Crystal record: AgGa2As2 (Cmmm)

AgGa2As2 was modelled from CdAl2Bi2 (Cmmm; itself made from InSn4 by substitution) by replacing Al by Ga, then replacing Bi by As, then replacing Cd by Mg, then replacing Mg by Ag.

How was it computed?
We optimised the atoms and lattice with plane-wave r2SCAN in our DFT code, keeping the symmetry. For comparison we relaxed it with LDA (our DFT code) and the machine-learned potential PET-OMat-S.

Computing times, on virtual CPUs of a shared Intel Xeon (Granite Rapids) server
Method | k-points | One run
r2SCAN (our DFT code) | 14×10×10 | 2.5 min on 2 CPUs
r2SCAN (VASP) | 14×10×10 | not given
LDA (our DFT code) | 14×10×10 | 3 min on 1 CPU
r2SCAN+rVV10 (VASP) | 14×10×10 | not given
PET-OMat-S | n/a | under 1 s on 1 CPU
One run is the wall time to compute the 5-atom cell from scratch, at fixed geometry with those k-points, plus any analysis of its bands, orbitals and charges, which differs between methods.

A machine-learned potential finds that this structure, once disturbed, distorts and gains at least 90 meV per atom. The density of states is a broadened average over interpolated bands, and can be 20% or more from the value at the Fermi level itself. A review of the runs doubts the density of states from r2SCAN (our DFT code), LDA (our DFT code) and r2SCAN+rVV10 (VASP), as the k-mesh, or the interpolation on it, may be too coarse.

What does the calculation predict?
Method | Formation energy (eV/atom) | Volume per atom (Å³) | Density of states at E_F (states/eV per atom)
r2SCAN | 0.165 | 19.49 | 0.39
LDA | 0.119 | 18.49 | 0.41
PET-OMat-S | 0.124 | 20.20 | n/a

It has no band gap in r2SCAN, and the states at the Fermi level are mainly Ga p and As p.

What is known of its stability?
At 0 K, PET-OMat-S finds it unstable against strain. In r2SCAN it is unstable against its elements.

Where are the atoms?
The crystal is orthorhombic (Cmmm). Its primitive cell in extended XYZ format, in Å:
5
Lattice="0 0 -2.7068 -3.7901 0 0 -1.8951 9.4981 0" pbc="T T T"
Ga -1.895 1.927 0
Ga -3.79 7.571 0
Ag 0 0 0
As -3.79 3.8 0
As -1.895 5.698 0